Relaxed structures: Ti5In2Sn

In Ti5In2Sn, every Ti atom was replaced by Zr, Nb or Hf. Each began in the structure of Ti5In2Sn, and the atoms and the lattice relaxed within its symmetry.

Ti5In2Sn (I4/mmm), relaxed in PBEsol (VASP):
{"group": "I4/mmm", "cell": {"a": 4.126, "c": 16.836}, "sites": [["In", "4e", 0, 0, 0.2488], ["Sn", "2b", 0, 0, 0.5], ["Ti", "2a", 0, 0, 0], ["Ti", "8g", 0, 0.5, 0.1202]]}

Zr5In2Sn (I4/mmm), relaxed in PBEsol (VASP):
{"group": "I4/mmm", "cell": {"a": 4.414, "c": 17.588}, "sites": [["In", "4e", 0, 0, 0.2494], ["Sn", "2b", 0, 0, 0.5], ["Zr", "2a", 0, 0, 0], ["Zr", "8g", 0, 0.5, 0.1242]]}

Nb5In2Sn (I4/mmm), unstable to distortion according to a learned potential, relaxed in PBEsol (VASP):
{"group": "I4/mmm", "cell": {"a": 4.078, "c": 17.85}, "sites": [["In", "4e", 0, 0, 0.2491], ["Nb", "2a", 0, 0, 0], ["Nb", "8g", 0, 0.5, 0.124], ["Sn", "2b", 0, 0, 0.5]]}

Hf5In2Sn (I4/mmm), relaxed in PBEsol (VASP):
{"group": "I4/mmm", "cell": {"a": 4.339, "c": 17.739}, "sites": [["Hf", "2a", 0, 0, 0], ["Hf", "8g", 0, 0.5, 0.1234], ["In", "4e", 0, 0, 0.2499], ["Sn", "2b", 0, 0, 0.5]]}

Zr5In2Sn (I4/mmm), held on the lattice of Ti5In2Sn, relaxed in r2SCAN (VASP):
{"group": "I4/mmm", "cell": {"a": 4.163, "c": 17.056}, "sites": [["In", "4e", 0, 0, 0.2493], ["Sn", "2b", 0, 0, 0.5], ["Zr", "2a", 0, 0, 0], ["Zr", "8g", 0, 0.5, 0.1243]]}

Zr5In2Sn (I4/mmm), held on the lattice of Ti5In2Sn, relaxed in PBEsol (VASP):
{"group": "I4/mmm", "cell": {"a": 4.126, "c": 16.836}, "sites": [["In", "4e", 0, 0, 0.2492], ["Sn", "2b", 0, 0, 0.5], ["Zr", "2a", 0, 0, 0], ["Zr", "8g", 0, 0.5, 0.1239]]}
